Computed properties of Sb2POI (P4/nmm)

This crystal was modelled from Sb2POCl (P4/nmm; itself made from Bi2OS2 by substitution) by replacing Cl by I.

PBEsol: plane-wave DFT (VASP), gave the structure
SevenNet-0: machine-learned potential, relaxed for itself

Computing times, on virtual CPUs of a shared server
Method | k-points | One run
PBEsol (VASP) | 9×9×3 | 3.8 min on 2 CPUs
r2SCAN (VASP) | 9×9×3 | 8.7 min on 4 CPUs
SevenNet-0 | n/a | under 1 s on 1 CPU
One run is the wall time to compute the 10-atom cell from scratch, at fixed geometry with those k-points, plus any analysis of its bands, orbitals and charges, which differs between methods.

The cell's proportions changed by 23% as it relaxed. A machine-learned potential finds that this structure, once disturbed, distorts and gains at least 37 meV per atom. The density of states is a broadened average over interpolated bands, and can be 20% or more from the value at the Fermi level itself. The orbitals' densities at the program's own Fermi level add up to more than the PBEsol density of states. Two such values in three are over 10% too low, and some by half. The formation energy's elemental references include the I2 molecule and orthorhombic P.

The crystal is tetragonal (P4/nmm). Its primitive cell in POSCAR format:
Sb2POI
1.0
3.8971 0 0
0 3.8971 0
0 0 16.8117
O P I Sb
2 2 2 4
Direct
0 0 0.5
0.5 0.5 0.5
0.5 0 0.9382
0 0.5 0.0618
0 0.5 0.6765
0.5 0 0.3235
0 0.5 0.9109
0.5 0 0.0891
0.5 0 0.5693
0 0.5 0.4307

Formation energy (eV/atom): PBEsol gives −0.541, SevenNet-0 gives −0.495
Volume per atom (Å³): PBEsol gives 25.53, SevenNet-0 gives 27.49
Density of states at E_F (states/eV per atom): PBEsol gives 0.08

It has no band gap in PBEsol, and the states at the Fermi level are mainly P p and Sb p.

At 0 K, SevenNet-0 finds it unstable, with imaginary vibration at the zone centre (down to 132i cm⁻¹).